Relaxed structures: PdCrO2

In PdCrO2, every Pd atom was replaced by Cu or Pt. Each began in the structure of PdCrO2, and the atoms and the lattice relaxed within its symmetry.

CuCrO2 (C2/m), spin-polarized, relaxed in PBE (VASP):
{"group": "C2/m", "cell": {"a": 5.086, "b": 3.01, "c": 6.012, "beta": 105.76}, "sites": [["Cr", "2d", 0, 0.5, 0.5], ["Cu", "2a", 0, 0, 0], ["O", "4i", 0.1054, 0, 0.3221]]}

PtCrO2 (C2/m), spin-polarized, relaxed in PBE (VASP):
{"group": "C2/m", "cell": {"a": 4.955, "b": 2.961, "c": 6.354, "beta": 104.4}, "sites": [["Cr", "2d", 0, 0.5, 0.5], ["O", "4i", 0.1062, 0, 0.3294], ["Pt", "2a", 0, 0, 0]]}

CuCrO2 (C2/m), held on the lattice of PdCrO2, spin-polarized, relaxed in PBE (VASP):
{"group": "C2/m", "cell": {"a": 5.001, "b": 2.977, "c": 6.319, "beta": 104.74}, "sites": [["Cr", "2d", 0, 0.5, 0.5], ["Cu", "2a", 0, 0, 0], ["O", "4i", 0.1036, 0, 0.32]]}
